Cu3InGa2Te6 (Cm)

This crystal was modelled from CuGaTe2 (R3m) by replacing 33.3% of the Ga by In in an ordered pattern.

How was it computed?
PBEsol: plane-wave DFT, gave the structure
HSE06: hybrid DFT, relaxed for itself
PET-OMAD-S: machine-learned potential, relaxed for itself
r2SCAN: meta-GGA DFT, relaxed for itself

Computing times, on virtual CPUs of a shared AMD EPYC server
Method | k-points | One run
PBEsol | 4×5×5 | 2.1 min on 1 CPU
r2SCAN | 4×5×5 | 2 min on 1 CPU
HSE06 | 4×5×5 | 1.7 min on 8 CPUs
HSEsol | 4×5×5 | 95 s on 8 CPUs
PET-OMAD-S | n/a | under 1 s on 1 CPU
One run is the wall time to compute the 12-atom cell from scratch, at fixed geometry with those k-points, plus any analysis of its bands, orbitals and charges, which differs between methods.

HSE06 tends to make a metal's bands too wide and its moments too large, so a GGA is often nearer to measurement. The density of states is a broadened average over interpolated bands, and can be 20% or more from the value at the Fermi level itself.

Where are the atoms?
The crystal is monoclinic, Cm (No. 8), with a = 7.404 Å, b = 12.873 Å, c = 7.402 Å, β = 109.5°. Its sites are Cu 4b (0.336, 0.3311, 0.006), 2a (0.335, 0, 0.007); In 2a (0.817, 0, 0.456); Ga 4b (0.318, 0.1660, 0.459); Te 2a (0.691, 0, 0.065), 4b (0.197, 0.1659, 0.089), 4b (0.204, 0.3248, 0.633), 2a (0.225, 0, 0.634).

What does the calculation predict?
Property | PBEsol | HSE06 | PET-OMAD-S | r2SCAN
Formation energy (eV/atom) | −0.182 | −0.364 | −0.174 | −0.295
Volume per atom (Å³) | 27.72 | 28.71 | 27.89 | 28.40
Bulk modulus (GPa) | 53 | n/a | 50 | 50
Density of states within 0.4 eV of E_F (states/eV per atom) | 0.18 | 0.06 | n/a | 0.16
Shear modulus (GPa) | 19 | n/a | 19 | 21
Debye temperature from elasticity (K) | 197 | n/a | 196 | 208

It has no band gap in PBEsol. It has none in HSE06 or HSEsol either.

What is known of its stability?
At 0 K, PBEsol finds no imaginary vibration at the zone centre.